Computed properties of B3AlNAs3 (P3m1)

B3AlNAs3 was derived from Ga3AlNAs3 (P3m1; itself made from GaAs by substitution) by replacing Ga by B.

Method
The geometry is from r2SCAN (our DFT code, 500 eV cutoff) under symmetry constraints. Single-point runs followed with RPA@r2SCAN (VASP). Values from the hybrid HSE06 (our DFT code) and PBEsol (our DFT code) follow a separate relaxation.

Computing times, on virtual CPUs of a shared AMD EPYC server
Method | k-points | One run
r2SCAN (our DFT code) | 12×12×3 | 38 s on 1 CPU
r2SCAN (VASP) | 12×12×3 | not given
PBEsol (our DFT code) | 12×12×3 | 22 s on 1 CPU
v2-sregTM (VASP) | 12×12×3 | not given
SCAN (VASP) | 12×12×3 | not given
HSE06 (our DFT code) | 11×11×3 | 55 s on 4 CPUs
RPA@r2SCAN (VASP) | n/a | not given
One run is the wall time to compute the 8-atom cell from scratch, at fixed geometry with those k-points, plus any analysis of its bands, orbitals and charges, which differs between methods. The RPA's time for a cell covers about twenty starts of its program, on the primitive cell and several k-meshes, which count as one run.

A machine-learned potential finds that this structure, once disturbed, distorts and gains at least 316 meV per atom. The RPA's numerical error is about 5 meV per atom in a crystal with a clear gap and 15 in one without, or at times three times that, so it doesn't resolve smaller differences. HSE06 tends to make a metal's bands too wide and its moments too large, so a GGA is often nearer to measurement. The density of states is a broadened average over interpolated bands, and can be 20% or more from the value at the Fermi level itself.

Properties
Property | r2SCAN | HSE06 | PBEsol | RPA@r2SCAN
Formation energy (eV/atom) | 0.257 | 0.289 | 0.280 | 0.243
Volume per atom (Å³) | 13.78 | 13.61 | 13.40 | n/a
Density of states at E_F (states/eV per atom) | 0.11 | 0.10 | 0.27 | n/a
Highest phonon at Γ (cm⁻¹) | n/a | 935 | 896 | n/a

It has no band gap in r2SCAN. It has none in HSE06 either. The machine-learned potential SevenNet-0 has no result, as it relaxes the crystal to another structure.

Stability
At 0 K, PBEsol finds it unstable, with imaginary vibration at the zone centre (down to 233i cm⁻¹). In r2SCAN it is unstable against its elements.

Structure
The crystal is trigonal (P3m1). Its primitive cell in extended XYZ format, in Å:
8
Lattice="3.3463 0 0 -1.6731 2.8979 0 0 0 11.3687" pbc="T T T"
N 0 0 10.424
Al 0 0 2.829
B 1.673 0.966 5.993
B 1.673 0.966 10.932
B 0 0 8.849
As 1.673 0.966 1.59
As 0 0 5.287
As 1.673 0.966 8.074